Relaxed structures: HfSnS2Se2

Biaxial strain was applied to HfSnS2Se2 in the (0001) plane. Positive strain is tensile. Indices refer to the conventional cell of the ordered crystal (P3m1). The atoms and the rest of the lattice relaxed, so that the only stress is the imposed one.

HfSnS2Se2 (P3m1), -1.5% biaxial strain in the (0001) plane, relaxed in PBE+D3(BJ) (VASP):
{"group": "P3m1", "cell": {"a": 3.647, "c": 12.09}, "sites": [["Hf", "1c", "2/3", "1/3", 0.8622], ["S", "1a", 0, 0, 0.5089], ["S", "1b", "1/3", "2/3", 0.7464], ["Se", "1a", 0, 0, 0.998], ["Se", "1c", "2/3", "1/3", 0.249], ["Sn", "1b", "1/3", "2/3", 0.3854]]}

HfSnS2Se2 (P3m1), -3% biaxial strain in the (0001) plane, relaxed in PBE+D3(BJ) (VASP):
{"group": "P3m1", "cell": {"a": 3.591, "c": 12.178}, "sites": [["Hf", "1c", "2/3", "1/3", 0.8623], ["S", "1a", 0, 0, 0.5096], ["S", "1b", "1/3", "2/3", 0.7451], ["Se", "1a", 0, 0, 0.9989], ["Se", "1c", "2/3", "1/3", 0.2485], ["Sn", "1b", "1/3", "2/3", 0.3855]]}

HfSnS2Se2 (P3m1), -4.5% biaxial strain in the (0001) plane, relaxed in PBE+D3(BJ) (VASP):
{"group": "P3m1", "cell": {"a": 3.536, "c": 12.26}, "sites": [["Hf", "1c", "2/3", "1/3", 0.8624], ["S", "1a", 0, 0, 0.5104], ["S", "1b", "1/3", "2/3", 0.7438], ["Se", "1a", 0, 0, 0.9999], ["Se", "1c", "2/3", "1/3", 0.248], ["Sn", "1b", "1/3", "2/3", 0.3855]]}

HfSnS2Se2 (P3m1), -4.5% biaxial strain in the (0001) plane, other dimensions held, relaxed in PBE+D3(BJ) (VASP):
{"group": "P3m1", "cell": {"a": 3.536, "c": 12.002}, "sites": [["Hf", "1c", "2/3", "1/3", 0.8621], ["S", "1a", 0, 0, 0.5129], ["S", "1b", "1/3", "2/3", 0.7414], ["Se", "1a", 0, 0, 0.0022], ["Se", "1c", "2/3", "1/3", 0.2457], ["Sn", "1b", "1/3", "2/3", 0.3858]]}
